Relaxed structures: Cs2K2ZnSb2

In Cs2K2ZnSb2, a fraction x of the Sb atoms was replaced by Bi. Every composition used one cell of 7 atoms with 2 of these sites, and the atoms and the lattice relaxed.

Cs2K2ZnSb2 (R-3m), relaxed in PBEsol (VASP):
{"group": "R-3m", "cell": {"a": 6.247, "c": 28.382}, "sites": [["Cs", "6c", 0, 0, 0.3747], ["K", "6c", 0, 0, 0.2089], ["Sb", "6c", 0, 0, 0.0873], ["Zn", "3a", 0, 0, 0]]}

Cs2K2ZnSb2 (R-3m), relaxed in TPSSh (VASP):
{"group": "R-3m", "cell": {"a": 6.378, "c": 28.757}, "sites": [["Cs", "6c", 0, 0, 0.3756], ["K", "6c", 0, 0, 0.2086], ["Sb", "6c", 0, 0, 0.0866], ["Zn", "3a", 0, 0, 0]]}

Cs2K2ZnSb2 (R-3m), relaxed in LDA (SIESTA):
{"group": "R-3m", "cell": {"a": 6.066, "c": 27.99}, "sites": [["Cs", "6c", 0, 0, 0.3725], ["K", "6c", 0, 0, 0.2089], ["Sb", "6c", 0, 0, 0.0884], ["Zn", "3a", 0, 0, 0]]}

Cs2K2ZnBiSb (R3m), relaxed in r2SCAN (GPAW):
{"group": "R3m", "cell": {"a": 6.383, "c": 28.816}, "sites": [["Bi", "3a", 0, 0, 0.9123], ["Cs", "3a", 0, 0, 0.3742], ["Cs", "3a", 0, 0, 0.6279], ["K", "3a", 0, 0, 0.2076], ["K", "3a", 0, 0, 0.7904], ["Sb", "3a", 0, 0, 0.0868], ["Zn", "3a", 0, 0, 0.0008]]}

Cs2K2ZnBiSb (R3m), relaxed in TPSSh (VASP):
{"group": "R3m", "cell": {"a": 6.415, "c": 29.023}, "sites": [["Bi", "3a", 0, 0, 0.0876], ["Cs", "3a", 0, 0, 0.3741], ["Cs", "3a", 0, 0, 0.6239], ["K", "3a", 0, 0, 0.2099], ["K", "3a", 0, 0, 0.7921], ["Sb", "3a", 0, 0, 0.9132], ["Zn", "3a", 0, 0, 0.9991]]}

Cs2K2ZnBiSb (R3m), relaxed in HSE06 (VASP):
{"group": "R3m", "cell": {"a": 6.433, "c": 29.007}, "sites": [["Bi", "3a", 0, 0, 0.9121], ["Cs", "3a", 0, 0, 0.3786], ["Cs", "3a", 0, 0, 0.6234], ["K", "3a", 0, 0, 0.2077], ["K", "3a", 0, 0, 0.7901], ["Sb", "3a", 0, 0, 0.0871], ["Zn", "3a", 0, 0, 0.0009]]}

Cs2K2ZnBiSb (R3m), relaxed in LDA (SIESTA):
{"group": "R3m", "cell": {"a": 6.097, "c": 28.26}, "sites": [["Bi", "3a", 0, 0, 0.0894], ["Cs", "3a", 0, 0, 0.3709], ["Cs", "3a", 0, 0, 0.6272], ["K", "3a", 0, 0, 0.2101], ["K", "3a", 0, 0, 0.7919], ["Sb", "3a", 0, 0, 0.9114], ["Zn", "3a", 0, 0, 0.9991]]}

Cs2K2ZnBi2 (R-3m), relaxed in PBEsol (VASP):
{"group": "R-3m", "cell": {"a": 6.326, "c": 28.935}, "sites": [["Bi", "6c", 0, 0, 0.0884], ["Cs", "6c", 0, 0, 0.3738], ["K", "6c", 0, 0, 0.2095], ["Zn", "3a", 0, 0, 0]]}

Cs2K2ZnBi2 (R-3m), relaxed in r2SCAN (GPAW):
{"group": "R-3m", "cell": {"a": 6.427, "c": 29.115}, "sites": [["Bi", "6c", 0, 0, 0.0878], ["Cs", "6c", 0, 0, 0.3728], ["K", "6c", 0, 0, 0.2088], ["Zn", "3a", 0, 0, 0]]}

Cs2K2ZnBi2 (R-3m), relaxed in TPSSh (VASP):
{"group": "R-3m", "cell": {"a": 6.454, "c": 29.307}, "sites": [["Bi", "6c", 0, 0, 0.0878], ["Cs", "6c", 0, 0, 0.3748], ["K", "6c", 0, 0, 0.2093], ["Zn", "3a", 0, 0, 0]]}

Cs2K2ZnBi2 (R-3m), relaxed in LDA (SIESTA):
{"group": "R-3m", "cell": {"a": 6.128, "c": 28.514}, "sites": [["Bi", "6c", 0, 0, 0.0896], ["Cs", "6c", 0, 0, 0.3712], ["K", "6c", 0, 0, 0.2094], ["Zn", "3a", 0, 0, 0]]}
